Trigonal In4B3Sb3As4 from first principles

This crystal was modelled from In4Ga3P3As4 (R3m; itself made from InAs by substitution) by replacing P by Sb, then replacing Ga by B.

PBEsol: plane-wave DFT (our DFT code), gave the structure
PET-OMat-S: machine-learned potential, relaxed for itself
r2SCAN: meta-GGA DFT (our DFT code), relaxed for itself

Computing times, on virtual CPUs of a shared AMD EPYC server
Method | k-points | One run
PBEsol (our DFT code) | 9×9×9 | 3.1 min on 2 CPUs
MS1 (VASP) | 9×9×9 | not given
r2SCAN (our DFT code) | 9×9×9 | 3.3 min on 2 CPUs
HSE06 (our DFT code) | 5×5×5 | 92 s on 8 CPUs
PET-OMat-S | n/a | under 1 s on 1 CPU
One run is the wall time to compute the 14-atom cell from scratch, at fixed geometry with those k-points, plus any analysis of its bands, orbitals and charges, which differs between methods.

An atom moved by 1.3 Å as the cell relaxed, so its bonds may not be those that it was built with. The cell's proportions changed by 29% as it relaxed. A machine-learned potential finds that this structure, once disturbed, distorts and gains at least 38 meV per atom. The density of states is a broadened average over interpolated bands, and can be 20% or more from the value at the Fermi level itself.

The crystal is trigonal (R3m). Its primitive cell in extended XYZ format, in Å:
14
Lattice="0 -1.8343 -3.1771 0 -3.6686 0 -27.1808 1.8343 1.059" pbc="T T T"
Sb -0.68 0 0
Sb -24.844 0 0
Sb -18.961 -1.834 -1.059
B -27.11 0 0
B -13.667 0 0
B -6.966 -3.669 -2.118
As -14.302 -3.669 -2.118
As -11.625 0 0
As -7.599 -1.834 -1.059
As -4.925 -3.669 -2.118
In -22.068 -1.834 -1.059
In -16.99 -3.669 -2.118
In -10.228 -1.834 -1.059
In -3.504 0 0

Formation energy (eV/atom): PBEsol gives 0.295, PET-OMat-S gives 0.282, r2SCAN gives 0.230
Volume per atom (Å³): PBEsol gives 22.63, PET-OMat-S gives 24.20, r2SCAN gives 23.70
Density of states within 0.4 eV of E_F (states/eV per atom): PBEsol gives 0.32, r2SCAN gives 0.23
Highest phonon at Γ (cm⁻¹): PBEsol gives 613, PET-OMat-S gives 592

It has no band gap in PBEsol.

At 0 K, PBEsol finds a vibration that is very soft or unstable. In PBEsol it is unstable against its elements.